Relaxed structures: ZrMo2Se4Te2

Sheets with different numbers of layers were taken from layered ZrMo2Se4Te2, stacked as in the bulk. Each sheet stands free in vacuum, and its atoms and in-plane lattice relaxed.

A sheet of ZrMo2Se4Te2 (Cm), 1 layer, relaxed in r2SCAN+D3(BJ):
9
Lattice="9.2162 -0.0506 0 -0.6437 3.4347 0 0 0 16.7221" pbc="T T F"
Se 3.791 0.71 6.544
Se 0.714 1.912 6.605
Se 6.741 3.041 6.57
Zr 4.569 2.634 8.12
Mo 8.06 1.51 8.187
Mo 1.834 0.344 8.277
Se 6.698 3.033 9.777
Te 0.632 1.896 10.146
Te 3.894 0.73 10.168

A sheet of ZrMo2Se4Te2 (Cm), 1 layer, relaxed in rVV10:
9
Lattice="9.4102 -0.0129 0 -0.6432 3.4322 0 0 0 16.7221" pbc="T T F"
Se 3.894 0.73 6.506
Se 6.888 3.067 6.512
Se 0.732 1.914 6.602
Zr 4.711 2.659 8.098
Mo 8.186 1.534 8.181
Mo 1.918 0.359 8.284
Se 6.829 3.056 9.805
Te 3.994 0.748 10.24
Te 0.624 1.893 10.164

A sheet of ZrMo2Se4Te2 (Cm), 2 layers, relaxed in r2SCAN+D3(BJ):
18
Lattice="9.2913 -0.0159 0 -0.6362 3.3949 0 0 0 23.486" pbc="T T F"
Se 3.802 0.712 6.549
Se 0.705 1.889 6.627
Se 6.808 3.033 6.579
Zr 4.636 2.626 8.11
Mo 8.115 1.521 8.214
Mo 1.838 0.344 8.298
Se 6.742 3.02 9.803
Te 3.923 0.735 10.173
Te 0.617 1.873 10.17
Se 6.033 1.131 13.282
Se 2.471 2.22 13.308
Se 8.618 3.372 13.392
Zr 3.9 0.731 14.884
Mo 6.668 3.007 14.911
Mo 0.527 1.856 15.016
Se 6.002 1.125 16.523
Te 8.514 3.353 16.843
Te 2.533 2.232 16.977

A sheet of ZrMo2Se4Te2 (Cm), 2 layers, relaxed in rVV10:
18
Lattice="9.4337 -0.008 0 -0.643 3.4312 0 0 0 23.486" pbc="T T F"
Se 3.87 0.725 6.491
Se 6.915 3.072 6.514
Se 0.717 1.91 6.585
Zr 4.728 2.662 8.068
Mo 8.221 1.541 8.193
Mo 1.882 0.353 8.28
Se 6.834 3.057 9.811
Te 4.001 0.75 10.189
Te 0.618 1.892 10.18
Se 6.119 1.147 13.266
Se 2.515 2.247 13.301
Se 8.749 3.415 13.386
Zr 3.971 0.744 14.904
Mo 6.761 3.043 14.934
Mo 0.541 1.877 15.04
Se 6.085 1.14 16.579
Te 8.641 3.395 16.899
Te 2.578 2.259 17.036
